Relaxed structures: AgNi5Se8

One point defect at a time was put into AgNi5Se8: Se-on-Ni antisite (4-fold site); Ag-on-Ni antisite (6-fold site). The perfect cell has 28 atoms. Its lattice was held, and the atoms relaxed.

AgNi5Se8 (I-4m2), relaxed in r2SCAN:
{"group": "I-4m2", "cell": {"a": 7.168, "c": 10.137}, "sites": [["Ag", "2a", 0, 0, 0], ["Ni", "2c", 0, 0.5, 0.25], ["Ni", "8i", 0, 0.2489, 0.6244], ["Se", "8i", 0, 0.2319, 0.3839], ["Se", "8i", 0, 0.2831, 0.8585]]}

AgNi5Se8 (I-4m2), relaxed in PBEsol:
{"group": "I-4m2", "cell": {"a": 7.096, "c": 10.035}, "sites": [["Ag", "2a", 0, 0, 0], ["Ni", "2c", 0, 0.5, 0.25], ["Ni", "8i", 0, 0.2482, 0.6241], ["Se", "8i", 0, 0.2314, 0.3842], ["Se", "8i", 0, 0.2835, 0.8582]]}

AgNi5Se8 (I-4m2), relaxed in r2SCAN+rVV10:
{"group": "I-4m2", "cell": {"a": 7.137, "c": 10.093}, "sites": [["Ag", "2a", 0, 0, 0], ["Ni", "2c", 0, 0.5, 0.25], ["Ni", "8i", 0, 0.2487, 0.6243], ["Se", "8i", 0, 0.2323, 0.3838], ["Se", "8i", 0, 0.2827, 0.8587]]}

A neutral Se-on-Ni antisite (4-fold site) in AgNi5Se8 (I-4m2), 28-atom cell, relaxed in r2SCAN:
28
Lattice="5.0683 0 -5.0683 5.0683 0 5.0683 0 -10.1367 0" pbc="T T T"
Se 6.243 -3.811 -3.879
Se 6.425 -8.674 -3.622
Ni 7.591 -2.531 -2.53
Se 8.683 -8.674 -1.364
Se 6.481 -6.517 -1.42
Se 3.616 -3.664 -1.444
Ni 6.329 -8.933 -1.268
Se 8.94 -3.811 -1.182
Ni 3.822 -1.338 -1.242
Se 6.248 -1.242 -1.187
Se 3.962 -9.13 -0.977
Ag 5.061 -5.06 0
Se 9.1 -6.006 1.029
Se 6.038 -9.13 1.099
Ni 8.88 -3.68 1.249
Ni 6.303 -1.338 1.239
Se 3.861 -1.207 1.2
Ni 1.285 -6.257 1.282
Ni 3.689 -8.9 1.372
Se 3.63 -6.503 1.431
Se 6.505 -3.664 1.445
Se 8.693 -1.361 1.436
Se 7.968 -7.913 2.162
Se 6.516 -1.439 3.614
Ni 3.779 -6.257 3.776
Ni 6.299 -3.767 3.831
Se 6.147 -6.12 3.982
Ag 5.1 -0.022 5.03

A neutral Se-on-Ni antisite (4-fold site) in AgNi5Se8 (I-4m2), 28-atom cell, relaxed in PBEsol:
28
Lattice="5.0173 0 -5.0173 5.0173 0 5.0173 0 -10.0345 0" pbc="T T T"
Se 6.341 -8.583 -3.564
Ni 7.517 -2.507 -2.507
Se 6.416 -6.453 -1.405
Se 3.592 -3.627 -1.446
Se 8.574 -8.583 -1.331
Ni 6.243 -8.842 -1.233
Ni 3.789 -1.324 -1.229
Se 6.183 -1.225 -1.173
Se 3.906 -9.043 -0.949
Ag 5.007 -5.01 0.003
Se 9.025 -5.931 1.003
Se 5.959 -9.043 1.104
Se 1.176 -3.782 1.16
Ni 8.811 -3.633 1.217
Ni 6.24 -1.324 1.221
Se 3.827 -1.195 1.184
Ni 1.279 -6.196 1.27
Ni 3.636 -8.822 1.374
Se 3.594 -6.45 1.416
Se 6.456 -3.627 1.418
Se 8.607 -1.335 1.42
Se 7.85 -7.772 2.178
Se 6.456 -1.438 3.571
Ni 3.74 -6.196 3.731
Se 3.85 -3.782 3.834
Ni 6.249 -3.746 3.778
Se 6.094 -6.082 3.934
Ag 5.061 -0.017 4.967

A neutral Se-on-Ni antisite (4-fold site) in AgNi5Se8 (I-4m2), 28-atom cell, relaxed in r2SCAN+rVV10:
28
Lattice="5.0465 0 -5.0465 5.0465 0 5.0465 0 -10.0931 0" pbc="T T T"
Se 6.381 -8.639 -3.594
Ni 7.558 -2.519 -2.519
Se 6.45 -6.485 -1.411
Se 3.61 -3.652 -1.443
Se 8.634 -8.639 -1.341
Ni 6.285 -8.892 -1.245
Ni 3.808 -1.331 -1.236
Se 6.221 -1.235 -1.182
Se 3.922 -9.087 -0.963
Ag 5.036 -5.04 0.003
Se 9.065 -5.972 1.021
Se 6.002 -9.087 1.118
Se 1.179 -3.795 1.179
Ni 8.85 -3.655 1.236
Ni 6.275 -1.331 1.232
Se 3.842 -1.202 1.198
Ni 1.282 -6.231 1.274
Ni 3.661 -8.866 1.379
Se 3.616 -6.479 1.423
Se 6.482 -3.652 1.429
Se 8.66 -1.343 1.426
Se 7.945 -7.859 2.14
Se 6.49 -1.441 3.596
Ni 3.766 -6.231 3.758
Ni 6.279 -3.761 3.807
Se 3.861 -3.795 3.861
Se 6.134 -6.116 3.952
Ag 5.089 -0.023 4.996

A neutral Ag-on-Ni antisite (6-fold site) in AgNi5Se8 (I-4m2), 28-atom cell, relaxed in r2SCAN:
28
Lattice="5.0683 0 -5.0683 5.0683 0 5.0683 0 -10.1367 0" pbc="T T T"
Ni 2.535 -7.631 -2.533
Se 3.612 -3.615 -1.456
Se 6.538 -6.567 -1.258
Ni 3.804 -1.258 -1.264
Se 3.905 -8.975 -1.163
Ni 6.354 -8.93 -1.212
Se 6.24 -1.202 -1.153
Ag 5.034 -5.032 -0.035
Ag 0.002 -0.015 0.002
Se 1.131 -3.669 1.131
Se 6.265 -9.004 1.196
Ag 1.245 -6.299 1.245
Se 8.788 -6.199 1.159
Ni 8.831 -3.759 1.242
Se 3.916 -1.202 1.171
Ni 3.857 -8.93 1.285
Ni 6.328 -1.268 1.26
Se 6.476 -3.608 1.407
Se 8.68 -1.409 1.433
Se 1.5 -8.908 1.5
Se 3.81 -6.567 1.47
Ni 2.539 -2.504 2.539
Se 6.501 -1.409 3.611
Se 3.654 -8.718 3.654
Se 6.227 -6.199 3.72
Ni 3.816 -6.338 3.816
Ni 6.311 -3.759 3.762
Se 3.879 -3.873 3.879

A neutral Ag-on-Ni antisite (6-fold site) in AgNi5Se8 (I-4m2), 28-atom cell, relaxed in PBEsol:
28
Lattice="5.0173 0 -5.0173 5.0173 0 5.0173 0 -10.0345 0" pbc="T T T"
Ni 2.515 -7.563 -2.502
Se 3.574 -3.577 -1.443
Ni 6.286 -8.84 -1.197
Se 6.474 -6.502 -1.249
Ni 3.769 -1.242 -1.248
Se 3.871 -8.888 -1.146
Se 6.173 -1.187 -1.143
Ag 4.984 -4.98 -0.033
Ag 0.004 -0.017 0.004
Se 8.693 -6.133 1.145
Se 1.116 -3.636 1.116
Se 6.2 -8.911 1.183
Ag 1.227 -6.232 1.227
Ni 8.747 -3.728 1.227
Se 3.875 -1.187 1.155
Ni 6.26 -1.249 1.242
Ni 3.821 -8.84 1.269
Se 6.413 -3.572 1.395
Se 8.591 -1.397 1.423
Se 1.485 -8.805 1.485
Se 3.768 -6.502 1.456
Ni 2.516 -2.48 2.516
Se 3.616 -8.63 3.616
Se 6.44 -1.397 3.574
Se 6.162 -6.133 3.676
Ni 6.244 -3.728 3.73
Ni 3.782 -6.27 3.782
Se 3.843 -3.84 3.843

A neutral Ag-on-Ni antisite (6-fold site) in AgNi5Se8 (I-4m2), 28-atom cell, relaxed in r2SCAN+rVV10:
28
Lattice="5.0465 0 -5.0465 5.0465 0 5.0465 0 -10.0931 0" pbc="T T T"
Ni 2.528 -7.602 -2.518
Se 3.595 -3.6 -1.452
Ni 3.788 -1.25 -1.259
Se 3.888 -8.934 -1.158
Ni 6.326 -8.892 -1.204
Se 6.508 -6.536 -1.249
Se 6.214 -1.199 -1.151
Ag 5.006 -5.007 -0.041
Ag 0.002 -0.014 0.002
Se 1.127 -3.654 1.127
Se 6.242 -8.964 1.195
Ag 1.241 -6.272 1.241
Se 8.751 -6.175 1.158
Ni 8.792 -3.745 1.234
Se 3.896 -1.199 1.168
Ni 3.842 -8.892 1.279
Ni 6.3 -1.262 1.253
Se 6.443 -3.597 1.397
Se 8.644 -1.401 1.424
Se 1.492 -8.868 1.492
Se 3.798 -6.536 1.462
Ni 2.528 -2.494 2.528
Se 3.641 -8.681 3.641
Se 6.47 -1.401 3.597
Se 6.204 -6.175 3.704
Ni 6.28 -3.745 3.746
Ni 3.802 -6.309 3.802
Se 3.859 -3.856 3.859
